Relaxed structures: Ag4TeO4S

In Ag4TeO4S, one S atom in 4 was replaced by C or Sn. All runs used one cell of 40 atoms, in which the atoms and the lattice relaxed.

C substituting for S in Ag4TeO4S (P213), 1 in 4, spin-polarized, relaxed in r2SCAN:
{"group": "R3", "cell": {"a": 12.339, "c": 14.587}, "sites": [["Ag", "3a", 0, 0, 0.005], ["Ag", "9b", 0.0141, 0.629, 0.5768], ["Ag", "9b", 0.0394, 0.5246, 0.0129], ["Ag", "9b", 0.0676, 0.8206, 0.7152], ["Ag", "9b", 0.1534, 0.0502, 0.1649], ["Ag", "9b", 0.1806, 0.1138, 0.5399], ["C", "3a", 0, 0, 0.3844], ["O", "3a", 0, 0, 0.2907], ["O", "9b", 0.0244, 0.1158, 0.4192], ["O", "9b", 0.0537, 0.1714, 0.8979], ["O", "9b", 0.0585, 0.3694, 0.9157], ["O", "9b", 0.0739, 0.4063, 0.4371], ["O", "9b", 0.1551, 0.3477, 0.5682], ["S", "9b", 0.09, 0.4142, 0.5386], ["Te", "3a", 0, 0, 0.6757], ["Te", "9b", 0.0534, 0.5916, 0.7616]]}

C substituting for S in Ag4TeO4S (P213), 1 in 4, spin-polarized, relaxed in PBEsol (doubtful):
{"group": "R3", "cell": {"a": 12.173, "c": 14.578}, "sites": [["Ag", "3a", 0, 0, 0.021], ["Ag", "9b", 0.0085, 0.7089, 0.8967], ["Ag", "9b", 0.0455, 0.5359, 0.01], ["Ag", "9b", 0.0646, 0.8208, 0.7156], ["Ag", "9b", 0.155, 0.0942, 0.1831], ["Ag", "9b", 0.1848, 0.1064, 0.5416], ["C", "3a", 0, 0, 0.3879], ["O", "3a", 0, 0, 0.2924], ["O", "9b", 0.0044, 0.2619, 0.7692], ["O", "9b", 0.0255, 0.1179, 0.4213], ["O", "9b", 0.0558, 0.1753, 0.9024], ["O", "9b", 0.0745, 0.3859, 0.9111], ["O", "9b", 0.134, 0.3345, 0.5708], ["S", "9b", 0.079, 0.4122, 0.5384], ["Te", "3a", 0, 0, 0.675], ["Te", "9b", 0.0384, 0.5849, 0.7477]]}

C substituting for S in Ag4TeO4S (P213), 1 in 4, spin-polarized, relaxed in r2SCAN+D3(BJ)-ATM:
{"group": "R3", "cell": {"a": 12.259, "c": 14.506}, "sites": [["Ag", "3a", 0, 0, 0.0049], ["Ag", "9b", 0.0143, 0.6291, 0.5752], ["Ag", "9b", 0.0404, 0.5263, 0.0129], ["Ag", "9b", 0.0681, 0.8194, 0.7161], ["Ag", "9b", 0.1542, 0.0523, 0.1644], ["Ag", "9b", 0.1801, 0.1121, 0.542], ["C", "3a", 0, 0, 0.3847], ["O", "3a", 0, 0, 0.2907], ["O", "9b", 0.0245, 0.1164, 0.42], ["O", "9b", 0.0521, 0.1698, 0.8964], ["O", "9b", 0.0599, 0.3701, 0.9172], ["O", "9b", 0.0704, 0.4033, 0.4365], ["O", "9b", 0.1535, 0.3451, 0.5677], ["S", "9b", 0.089, 0.4129, 0.5383], ["Te", "3a", 0, 0, 0.6793], ["Te", "9b", 0.0512, 0.5876, 0.7602]]}

Sn substituting for S in Ag4TeO4S (P213), 1 in 4, relaxed in r2SCAN:
{"group": "R3", "cell": {"a": 12.566, "c": 14.948}, "sites": [["Ag", "3a", 0, 0, 0.9939], ["Ag", "9b", 0.0051, 0.4966, 0.0031], ["Ag", "9b", 0.054, 0.7206, 0.9298], ["Ag", "9b", 0.0703, 0.8241, 0.7186], ["Ag", "9b", 0.1618, 0.0384, 0.1384], ["Ag", "9b", 0.1728, 0.1509, 0.5401], ["O", "3a", 0, 0, 0.2358], ["O", "9b", 0.0015, 0.248, 0.7781], ["O", "9b", 0.0603, 0.3676, 0.9146], ["O", "9b", 0.0695, 0.18, 0.9054], ["O", "9b", 0.0746, 0.1627, 0.4215], ["O", "9b", 0.1642, 0.3681, 0.5775], ["S", "9b", 0.0933, 0.4236, 0.5447], ["Sn", "3a", 0, 0, 0.3654], ["Te", "3a", 0, 0, 0.6636], ["Te", "9b", 0.0551, 0.6026, 0.7752]]}

Sn substituting for S in Ag4TeO4S (P213), 1 in 4, relaxed in PBEsol:
{"group": "R3", "cell": {"a": 12.424, "c": 14.78}, "sites": [["Ag", "3a", 0, 0, 0.9949], ["Ag", "9b", 0.0055, 0.4992, 0.0048], ["Ag", "9b", 0.0562, 0.7188, 0.926], ["Ag", "9b", 0.0728, 0.8188, 0.7185], ["Ag", "9b", 0.1632, 0.0447, 0.1378], ["Ag", "9b", 0.1716, 0.1484, 0.5427], ["O", "3a", 0, 0, 0.2356], ["O", "9b", 0.002, 0.2458, 0.7756], ["O", "9b", 0.0615, 0.3705, 0.9133], ["O", "9b", 0.0719, 0.1643, 0.4252], ["O", "9b", 0.0728, 0.1805, 0.9064], ["O", "9b", 0.1658, 0.3687, 0.5775], ["S", "9b", 0.0934, 0.4244, 0.5441], ["Sn", "3a", 0, 0, 0.367], ["Te", "3a", 0, 0, 0.6682], ["Te", "9b", 0.0511, 0.5934, 0.7727]]}

Sn substituting for S in Ag4TeO4S (P213), 1 in 4, relaxed in r2SCAN+D3(BJ)-ATM:
{"group": "R3", "cell": {"a": 12.456, "c": 14.797}, "sites": [["Ag", "3a", 0, 0, 0.9915], ["Ag", "9b", 0.0069, 0.4956, 0.0051], ["Ag", "9b", 0.054, 0.7174, 0.9263], ["Ag", "9b", 0.069, 0.8198, 0.7201], ["Ag", "9b", 0.1638, 0.0435, 0.1359], ["Ag", "9b", 0.1707, 0.143, 0.5422], ["O", "3a", 0, 0, 0.2354], ["O", "9b", 0.0052, 0.2576, 0.7771], ["O", "9b", 0.0655, 0.3679, 0.9191], ["O", "9b", 0.0674, 0.1615, 0.4259], ["O", "9b", 0.071, 0.1779, 0.9001], ["O", "9b", 0.1634, 0.3686, 0.5768], ["S", "9b", 0.0915, 0.4241, 0.5443], ["Sn", "3a", 0, 0, 0.366], ["Te", "3a", 0, 0, 0.672], ["Te", "9b", 0.0504, 0.5933, 0.7721]]}
